Relaxed structures from a DFT study of Zr on Al's site in AlP (F-43m)

They can include metastable forms and reference structures, such as a clean host or a free molecule. Learned potentials proposed many of the starting structures, and made any amorphous part.

A periodic cell (Al26P27Zr, charge -2, net moment 3 μB), relaxed in HSE06:
54
Lattice="-8.2175 0 8.2175 0 8.2175 8.2175 -8.2175 8.2175 0" pbc="T T T"
Al -8.22 5.478 2.74
Al -5.495 8.215 2.728
P -4.101 4.108 4.116
P -6.849 6.849 4.112
P -9.581 9.583 4.112
Al -8.209 2.76 5.457
Al -5.482 5.485 5.49
Al -8.208 8.214 5.486
Al -2.746 8.192 5.464
Al -10.943 10.941 5.493
Al -8.202 13.698 5.496
P -6.831 9.597 6.845
P -6.834 4.105 6.851
P -9.584 6.843 6.853
P -4.103 6.842 6.859
P -12.327 9.585 6.854
P -9.579 12.326 6.856
Al -10.976 2.763 8.218
Al -8.209 5.464 8.224
Al -10.952 8.215 8.226
Al -5.469 8.215 8.223
Al -13.693 10.944 8.245
Al -8.209 10.954 8.225
Al -10.929 13.7 8.235
P -9.585 4.105 9.599
P -12.328 6.85 9.585
P -6.838 6.845 9.593
P -9.59 9.596 9.601
P -4.094 9.585 9.597
P -12.326 12.332 9.571
P -6.843 12.33 9.592
P -15.007 9.641 9.651
P -9.625 14.996 9.653
Al -10.947 5.486 10.952
Al -8.209 8.216 10.96
Al -16.412 10.944 10.963
Al -5.477 10.943 10.958
Al -10.969 10.966 10.97
Al -13.684 13.682 10.964
Al -10.939 16.407 10.962
P -9.574 6.843 12.324
P -12.333 9.57 12.316
P -6.837 9.583 12.337
P -15.077 12.333 12.319
P -9.579 12.335 12.327
P -12.326 15.084 12.33
Al -13.685 10.966 13.678
Al -10.959 13.685 13.696
Al -13.697 16.405 13.716
P -9.745 9.744 14.902
P -15.02 15.001 15.022
P -12.333 12.338 15.075
Zr -8.306 8.287 16.358
Al -13.707 13.703 16.427

A periodic cell (Al26P27Zr, charge +1), relaxed in DD-RSH-CAM:
54
Lattice="-8.2175 0 8.2175 0 8.2175 8.2175 -8.2175 8.2175 0" pbc="T T T"
Al -2.754 2.761 0.031
Al -5.428 5.437 0.021
Al -5.479 2.753 2.74
Al -2.743 5.486 2.743
Al -2.784 0.043 2.781
Al -0.029 2.768 2.759
Al -8.2 5.437 2.788
Al -5.452 8.21 2.764
P -4.11 4.12 4.108
P -6.851 6.861 4.11
P -9.586 9.597 4.117
Al -5.436 0.043 5.435
Al -0.022 5.438 5.429
Al -8.19 2.76 5.465
Al -2.74 2.752 5.476
Al -10.946 5.483 5.489
Al -5.477 5.486 5.473
Al -8.219 8.222 5.486
Al -2.757 8.207 5.461
Al -5.483 10.948 5.486
P -6.848 4.13 6.845
P -9.586 6.857 6.849
P -4.115 6.859 6.848
P -12.315 9.598 6.847
P -9.584 12.334 6.85
P -6.852 9.592 6.851
Al -5.456 2.769 8.185
Al -2.789 5.438 8.192
Al -8.217 5.49 8.218
Al -10.949 8.222 8.216
Al -5.487 8.221 8.219
Al -8.218 10.954 8.217
Zr -8.2 16.329 8.235
P -9.589 4.13 9.588
P -12.323 6.86 9.585
P -6.85 6.856 9.586
P -9.584 9.592 9.584
P -4.122 9.599 9.586
P -15.019 9.665 9.63
P -12.336 12.317 9.597
P -6.853 12.336 9.583
P -9.704 14.977 9.694
Al -5.487 5.484 10.947
Al -8.216 8.221 10.949
Al -10.95 10.948 10.952
P -9.586 6.86 12.322
P -12.322 9.599 12.33
P -6.85 9.598 12.316
P -15.055 12.317 12.316
P -9.596 12.313 12.341
P -12.325 15.057 12.327
P -9.618 9.643 15.04
P -14.955 14.976 14.952
P -12.312 12.314 15.057

A periodic cell (Al26P27Zr, net moment 1 μB), relaxed in DD-RSH-CAM:
54
Lattice="-8.2175 0 8.2175 0 8.2175 8.2175 -8.2175 8.2175 0" pbc="T T T"
Al -2.762 2.764 0.007
Al -5.443 5.443 0.003
Al -2.764 0.011 2.757
Al -0.009 2.765 2.757
P -4.113 4.115 4.106
P -6.853 6.86 4.096
P -9.586 9.594 4.103
Al -5.46 0.009 5.454
Al -2.738 2.741 5.472
Al -8.218 2.763 5.458
Al -10.953 5.486 5.475
Al -5.486 5.485 5.469
Al -0.005 5.466 5.467
Al -8.219 8.221 5.474
Al -5.482 10.959 5.48
P -6.851 4.121 6.841
P -9.588 6.857 6.845
P -4.118 6.854 6.84
P -12.326 9.599 6.842
P -6.852 9.592 6.846
P -9.589 12.332 6.845
Al -5.46 2.767 8.207
Al -2.776 5.448 8.207
Al -8.22 5.483 8.215
Al -10.96 8.221 8.213
Al -5.481 8.221 8.216
Al -8.221 10.958 8.214
Zr -8.208 16.422 8.218
P -9.591 4.122 9.588
P -12.325 6.855 9.588
P -6.854 6.857 9.584
P -9.589 9.592 9.582
P -4.119 9.6 9.588
P -12.338 12.329 9.591
P -6.854 12.333 9.582
P -9.699 14.993 9.646
P -14.981 9.686 9.668
Al -10.956 10.96 10.95
Al -10.957 5.485 10.961
Al -5.486 5.486 10.954
Al -13.67 8.228 10.978
Al -8.221 8.22 10.956
Al -5.487 10.96 10.958
Al -8.222 13.687 10.96
P -9.589 6.859 12.331
P -12.326 9.605 12.326
P -6.856 9.594 12.326
P -15.066 12.336 12.328
P -9.591 12.336 12.319
P -12.329 15.073 12.323
Al -10.983 8.226 13.675
P -9.674 9.68 14.989
P -14.96 14.982 14.995
P -12.316 12.326 15.055

A periodic cell (Al26P27Zr, charge -1, net moment 2 μB), relaxed in DD-RSH-CAM:
54
Lattice="-8.2175 0 8.2175 0 8.2175 8.2175 -8.2175 8.2175 0" pbc="T T T"
Al -2.763 2.76 0.004
Al -2.742 5.486 2.746
Al -5.48 8.228 2.75
Al -8.217 10.969 2.765
P -4.109 4.11 4.115
P -6.854 6.846 4.103
P -9.591 9.584 4.105
Al -8.217 2.768 5.454
Al -10.958 5.482 5.478
Al -5.477 5.487 5.484
Al -8.218 8.215 5.475
Al -10.959 10.939 5.483
Al -5.48 10.957 5.479
Al -8.208 13.657 5.477
P -6.844 4.12 6.848
P -12.338 9.584 6.85
P -4.096 6.848 6.856
P -9.587 6.854 6.854
P -6.846 9.584 6.852
P -9.59 12.313 6.85
Zr -8.207 0.055 8.163
Al -8.217 5.476 8.223
Al -10.969 8.213 8.222
Al -5.465 8.216 8.225
Al -13.678 10.972 8.226
Al -8.217 10.951 8.224
Al -10.946 13.678 8.239
Al -5.474 13.659 8.212
P -9.592 4.119 9.597
P -12.343 6.846 9.588
P -6.848 6.856 9.59
P -9.589 9.582 9.593
P -4.094 9.584 9.597
P -12.327 12.336 9.587
P -6.845 12.313 9.597
P -9.609 14.998 9.62
P -14.987 9.701 9.673
Al -10.934 16.4 10.946
Al -8.216 8.214 10.973
Al -5.473 10.938 10.965
Al -10.958 10.961 10.957
Al -13.69 13.7 10.96
Al -8.234 13.675 10.957
P -9.585 6.846 12.343
P -12.334 9.593 12.318
P -6.843 9.584 12.341
P -15.061 12.331 12.32
P -9.592 12.337 12.326
P -12.317 15.08 12.32
Al -10.98 8.229 13.681
Al -13.691 16.404 13.698
P -9.701 9.727 14.95
P -14.996 14.961 14.998
P -12.323 12.33 15.062

A periodic cell (Al26P27Zr, net moment 1 μB), relaxed in DD-RSH-CAM:
54
Lattice="-8.2175 0 8.2175 0 8.2175 8.2175 -8.2175 8.2175 0" pbc="T T T"
Al -2.745 2.757 0.015
Al -5.478 2.747 2.743
Al -2.762 0.012 2.767
Al -0.009 2.757 2.753
Al -8.222 5.451 2.771
P -4.109 4.125 4.109
P -6.854 6.862 4.099
P -9.589 9.595 4.11
Al -5.453 0.011 5.454
Al -2.739 2.749 5.477
Al -8.209 2.755 5.468
Al -10.949 5.475 5.481
Al -5.48 5.495 5.473
Al -8.22 8.223 5.478
Al -5.477 10.95 5.482
P -6.846 4.128 6.84
P -9.587 6.855 6.846
P -4.109 6.861 6.847
P -12.324 9.597 6.842
P -9.588 12.338 6.848
P -6.85 9.591 6.851
Al -5.469 2.758 8.205
Al -13.646 5.44 8.22
Al -2.784 5.445 8.217
Al -8.216 5.486 8.217
Al -10.956 8.223 8.213
Al -5.477 8.223 8.223
Al -8.217 10.963 8.217
Zr -8.211 16.348 8.218
P -9.588 4.13 9.595
P -12.325 6.86 9.587
P -6.847 6.855 9.588
P -9.583 9.591 9.583
P -4.111 9.596 9.594
P -15.016 9.681 9.636
P -12.342 12.313 9.591
P -6.847 12.337 9.588
P -9.704 14.965 9.684
Al -10.954 5.494 10.964
Al -5.483 5.477 10.955
Al -13.688 8.23 10.963
Al -8.213 8.222 10.957
Al -10.956 10.95 10.952
P -9.58 6.862 12.335
P -12.326 9.592 12.325
P -6.845 9.594 12.327
P -15.06 12.316 12.321
P -9.591 12.312 12.332
P -12.325 15.061 12.327
Al -8.213 5.452 13.666
Al -10.963 8.229 13.69
P -9.639 9.676 15.018
P -14.943 14.958 14.97
P -12.307 12.309 15.061

A periodic cell (Al26P27Zr, charge -3, net moment 2 μB), relaxed in DD-RSH-CAM:
54
Lattice="-8.2175 0 8.2175 0 8.2175 8.2175 -8.2175 8.2175 0" pbc="T T T"
Al -2.762 2.77 0.02
Al -5.509 8.22 2.714
P -4.103 4.104 4.113
P -6.846 6.85 4.104
P -9.577 9.58 4.113
Al -8.186 2.769 5.453
Al -10.951 5.465 5.485
Al -5.484 5.484 5.489
Al -8.198 8.208 5.486
Al -2.747 8.179 5.462
Al -10.944 10.931 5.492
Al -8.196 13.692 5.51
P -6.825 9.596 6.844
P -6.824 4.112 6.853
P -9.577 6.847 6.863
P -4.098 6.837 6.86
P -12.327 9.58 6.857
P -9.577 12.315 6.858
Al -8.2 5.459 8.232
Al -10.951 8.211 8.236
Al -5.469 8.209 8.223
Al -8.2 10.944 8.23
Al -10.917 13.693 8.238
Al -5.501 13.696 8.212
Al -13.699 10.938 8.251
P -9.583 4.111 9.61
P -12.336 6.849 9.585
P -6.835 6.852 9.595
P -15.03 9.63 9.629
P -9.587 9.596 9.609
P -4.084 9.576 9.598
P -12.327 12.337 9.574
P -6.838 12.323 9.599
P -9.586 15.002 9.621
Al -10.913 16.392 10.947
Al -10.947 5.486 10.953
Al -8.205 8.21 10.966
Al -16.404 10.939 10.96
Al -5.477 10.922 10.959
Al -10.967 10.965 10.974
Al -13.685 13.684 10.966
Al -8.215 13.69 10.95
P -9.571 6.837 12.331
P -12.342 9.567 12.31
P -6.833 9.577 12.347
P -15.074 12.341 12.318
P -9.575 12.344 12.328
P -12.319 15.09 12.334
Al -13.685 10.967 13.68
Al -13.714 16.389 13.738
P -9.795 9.802 14.85
P -12.332 12.346 15.079
P -15.052 15.009 15.062
Zr -8.366 8.353 16.301

A periodic cell (Al26P27Zr, charge -2, net moment 3 μB), relaxed in DD-RSH-CAM:
54
Lattice="-8.2175 0 8.2175 0 8.2175 8.2175 -8.2175 8.2175 0" pbc="T T T"
Al -5.494 8.215 2.729
P -4.101 4.108 4.116
P -6.849 6.85 4.112
P -9.58 9.584 4.112
Al -8.21 2.76 5.457
Al -5.482 5.485 5.49
Al -8.208 8.214 5.487
Al -2.746 8.194 5.464
Al -10.943 10.94 5.493
Al -8.203 13.696 5.495
P -6.835 4.105 6.85
P -6.831 9.597 6.845
P -9.584 6.843 6.854
P -4.103 6.843 6.858
P -12.327 9.585 6.855
P -9.579 12.326 6.856
Al -10.976 2.762 8.217
Al -8.209 5.464 8.224
Al -10.951 8.214 8.226
Al -5.47 8.215 8.223
Al -13.694 10.945 8.245
Al -8.209 10.953 8.225
Al -10.931 13.698 8.234
P -9.586 4.105 9.598
P -6.838 6.845 9.592
P -12.328 6.851 9.585
P -9.59 9.597 9.601
P -4.094 9.585 9.596
P -12.326 12.332 9.571
P -6.843 12.331 9.592
P -15.008 9.64 9.65
P -9.625 14.997 9.652
Al -10.947 5.485 10.952
Al -8.209 8.216 10.96
Al -16.412 10.945 10.962
Al -5.477 10.943 10.958
Al -10.968 10.966 10.969
Al -13.685 13.681 10.963
Al -8.219 13.695 10.958
Al -10.939 16.408 10.962
P -9.575 6.844 12.324
P -12.334 9.571 12.316
P -6.838 9.584 12.337
P -15.077 12.333 12.319
P -9.58 12.336 12.327
P -12.325 15.084 12.33
Al -13.685 10.965 13.679
Al -10.959 13.685 13.696
Al -13.697 16.407 13.715
P -9.741 9.739 14.906
P -15.021 15.001 15.022
P -12.333 12.338 15.075
Zr -8.302 8.282 16.362
Al -13.707 13.702 16.427
